Relaxed structures: MgZnNI

Hydrostatic pressure was applied to MgZnNI. The atoms and the lattice relaxed at each pressure.

MgZnNI (R3m), unstable to distortion according to a learned potential, relaxed in PBE (GPAW):
{"group": "R3m", "cell": {"a": 3.521, "c": 19.588}, "sites": [["I", "3a", 0, 0, 0.7455], ["Mg", "3a", 0, 0, 0.9685], ["N", "3a", 0, 0, 0.2468], ["Zn", "3a", 0, 0, 0.5392]]}

MgZnNI (R3m), at 4 GPa, relaxed in PBE (GPAW):
{"group": "R3m", "cell": {"a": 3.472, "c": 19.013}, "sites": [["I", "3a", 0, 0, 0.7481], ["Mg", "3a", 0, 0, 0.9678], ["N", "3a", 0, 0, 0.2475], ["Zn", "3a", 0, 0, 0.5366]]}

MgZnNI (R3m), at 8 GPa, relaxed in PBE (GPAW):
{"group": "R3m", "cell": {"a": 3.433, "c": 18.616}, "sites": [["I", "3a", 0, 0, 0.251], ["Mg", "3a", 0, 0, 0.0322], ["N", "3a", 0, 0, 0.7522], ["Zn", "3a", 0, 0, 0.4646]]}

MgZnNI (R3m), at 12 GPa, relaxed in PBE (GPAW):
{"group": "R3m", "cell": {"a": 3.4, "c": 18.309}, "sites": [["I", "3a", 0, 0, 0.2506], ["Mg", "3a", 0, 0, 0.032], ["N", "3a", 0, 0, 0.752], ["Zn", "3a", 0, 0, 0.4654]]}

MgZnNI (R3m), at 16 GPa, relaxed in PBE (GPAW):
{"group": "R3m", "cell": {"a": 3.371, "c": 18.051}, "sites": [["I", "3a", 0, 0, 0.2503], ["Mg", "3a", 0, 0, 0.0319], ["N", "3a", 0, 0, 0.7519], ["Zn", "3a", 0, 0, 0.4659]]}
